Computed properties of Sc2NbVO8 (I-4m2)

Sc2NbVO8 was built from YVO4 (I41/amd) by replacing 50% of the V by Nb in an ordered pattern, then replacing Y by Sc.

How was it computed?
We optimised the atoms and lattice with plane-wave HSE06 in VASP, keeping the symmetry. We then ran RPA@r2SCAN (VASP) on the result. For comparison we relaxed it with r2SCAN (VASP).

Computing times, on virtual CPUs of a shared Intel Xeon server
Method | k-points | One run
HSE06 (VASP) | 3×3×3 | 9.3 min on 16 CPUs
r2SCAN (VASP) | 6×6×6 | 3.2 min on 6 CPUs
RPA@r2SCAN (VASP) | n/a | 2.7 h on 16 CPUs
HSE06+BSE (VASP) | 5×5×5 | 17 min on 16 CPUs
One run is the wall time to compute the 12-atom cell from scratch, at fixed geometry with those k-points, plus any analysis of its bands, orbitals and charges, which differs between methods. Semilocal runs correct the energies, forces and stresses of HSE06 (VASP) for a coarse k-mesh, and a single run's time leaves them out. The time of a method with +BSE in its name includes its semilocal bands and screening, but not the run whose gap it borrows. The RPA's time for a cell covers about twenty starts of its program, on the primitive cell and several k-meshes, which count as one run.

A machine-learned potential finds that this structure, once disturbed, distorts and gains at least 12 meV per atom. The RPA's numerical error is about 5 meV per atom in a crystal with a clear gap and 15 in one without, or at times three times that, so it doesn't resolve smaller differences. The HSE06 k-mesh is coarse, which can put its gap about 0.05 eV off.

Where are the atoms?
The crystal is tetragonal (I-4m2). Its primitive cell in fractional coordinates:
a, b, c = 5.779, 5.779, 5.779 Å; α, β, γ = 107.52°, 107.52°, 113.44°
O 0.1091 0.3091 0.8
O 0.6115 0.918 0.6935
O 0.082 0.7754 0.6935
O 0.6909 0.491 0.8
O 0.509 0.3091 0.2
O 0.2246 0.918 0.3065
O 0.082 0.3885 0.3065
O 0.6909 0.8909 0.2
Nb 0.5 0.5 0
V 0.25 0.75 0.5
Sc 0.75 0.25 0.5
Sc 0 0 0

What does the calculation predict?
Property | Method and value
Band gap (eV) | HSE06 gives 4.64, r2SCAN gives 3.37
Formation energy (eV/atom) | HSE06 gives −3.083, r2SCAN gives −3.201, RPA@r2SCAN gives −3.044
Volume per atom (Å³) | HSE06 gives 12.34, r2SCAN gives 12.41
Harmonic-mean electron mass (m_e) | r2SCAN gives 1.308

In HSE06 the gap is nearly direct; the conduction edge is mainly V d and Sc d. Excitons were added by the Bethe-Salpeter equation (HSE06+BSE, in VASP), on PBEsol bands moved rigidly to the gap of HSE06. In tests, such excitons' binding energies lay up to 35% above those of published calculations. The ions are held still. In a polar crystal their screening weakens the real binding, at times severalfold if it is well under 1 eV. The equation's k-mesh and limited bands can put its refractive index 5% off, or 10% near the absorption edge. HSE06's gap is often 1 to 3 eV too narrow in a wide-gap crystal, and about 1 eV in a thin film, which puts the excitons too low by as much, and an index up to 15% too high. In HSE06+BSE, the lowest direct exciton's binding energy is 0.95 eV, the lowest bright exciton's energy is 4.09 eV and the mean refractive index at 589 nm is 2.26. The binding energy counts from the smallest direct gap, and that exciton is dark or weak.

What is known of its stability?
At 0 K, the machine-learned potential MACE-MPA-0 finds it unstable, with imaginary vibration at the zone centre (down to 101i cm⁻¹).